Relaxed structures: MgZn2O3

The outermost plane of Zn on both faces of a (10-10) film of MgZn2O3 was replaced by Cu, Cd or Sn. The film has 24 atoms in its cell. They relaxed, at the in-plane lattice that an earlier step gave it.

A (10-10) film of MgZn2O3, about 10 Å thick ({211} on the underlying cubic axes), relaxed in PBEsol (VASP):
24
Lattice="3.0116 0 0 0 7.3435 0 0 0 22.5633" pbc="T T F"
O 0 6.201 6.618
Zn 0 2.547 6.831
O 1.506 3.558 7.332
Mg 1.506 7.132 7.323
Zn 0 4.996 8.082
O 0 1.142 8.165
Zn 1.506 2.426 9.192
O 1.506 6.139 9.2
O 0 3.672 9.938
Mg 0 7.31 9.972
O 1.506 1.177 10.806
Zn 1.506 4.905 10.811
Zn 0 2.439 11.752
O 0 6.166 11.757
Mg 1.506 0.033 12.592
O 1.506 3.672 12.625
O 0 1.205 13.363
Zn 0 4.918 13.372
O 1.506 6.201 14.398
Zn 1.506 2.348 14.481
Mg 0 0.211 15.24
O 0 3.785 15.232
Zn 1.506 4.796 15.732
O 1.506 1.142 15.946

A (10-10) film of MgZn2O3, about 10 Å thick ({211} on the underlying cubic axes), with Cu for the outermost Zn, spin-polarized, relaxed in PBEsol (VASP):
24
Lattice="3.0116 0 0 0 7.3435 0 0 0 22.3338" pbc="T T F"
O 0 6.194 6.554
Cu 0 2.578 6.772
O 1.506 3.582 7.246
Mg 1.506 7.174 7.219
Zn 0 4.958 7.997
O 0 1.109 8.05
Zn 1.506 2.415 9.06
O 1.506 6.129 9.085
O 0 3.658 9.833
Mg 0 7.305 9.86
O 1.506 1.178 10.688
Zn 1.506 4.901 10.705
Zn 0 2.442 11.629
O 0 6.166 11.646
Mg 1.506 0.038 12.474
O 1.506 3.685 12.501
O 0 1.214 13.248
Zn 0 4.928 13.273
Zn 1.506 2.386 14.337
O 1.506 6.235 14.284
Mg 0 0.169 15.115
O 0 3.762 15.088
Cu 1.506 4.766 15.562
O 1.506 1.15 15.78

A (10-10) film of MgZn2O3, about 10 Å thick ({211} on the underlying cubic axes), with Cd for the outermost Zn, relaxed in PBEsol (VASP):
24
Lattice="3.0116 0 0 0 7.3435 0 0 0 22.3338" pbc="T T F"
Cd 0 2.5 6.241
O 0 6.253 6.514
O 1.506 3.634 7.339
Mg 1.506 7.197 7.287
Zn 0 4.956 7.974
O 0 1.154 8.082
Zn 1.506 2.424 9.02
O 1.506 6.126 9.067
O 0 3.662 9.86
Mg 0 7.316 9.874
O 1.506 1.177 10.696
Zn 1.506 4.891 10.715
Zn 0 2.453 11.619
O 0 6.166 11.638
Mg 1.506 0.027 12.46
O 1.506 3.682 12.474
O 0 1.217 13.267
Zn 0 4.919 13.314
O 1.506 6.19 14.252
Zn 1.506 2.388 14.36
Mg 0 0.147 15.047
O 0 3.709 14.994
O 1.506 1.09 15.82
Cd 1.506 4.843 16.093

A (10-10) film of MgZn2O3, about 10 Å thick ({211} on the underlying cubic axes), with Sn for the outermost Zn, relaxed in PBEsol (VASP):
24
Lattice="3.0116 0 0 0 7.3435 0 0 0 22.3338" pbc="T T F"
Sn 0 2.453 6.194
O 0 5.979 6.572
Mg 1.506 6.976 7.18
O 1.506 3.428 7.315
O 0 1.124 7.919
Zn 0 4.89 8.11
Zn 1.506 2.345 9.026
O 1.506 6.131 9.138
O 0 3.651 9.831
Mg 0 7.298 9.85
O 1.506 1.173 10.649
Zn 1.506 4.886 10.734
Zn 0 2.457 11.6
O 0 6.171 11.685
Mg 1.506 0.046 12.484
O 1.506 3.692 12.503
O 0 1.213 13.196
Zn 0 4.998 13.308
Zn 1.506 2.453 14.224
O 1.506 6.219 14.415
O 0 3.916 15.019
Mg 0 0.367 15.153
O 1.506 1.364 15.761
Sn 1.506 4.89 16.14
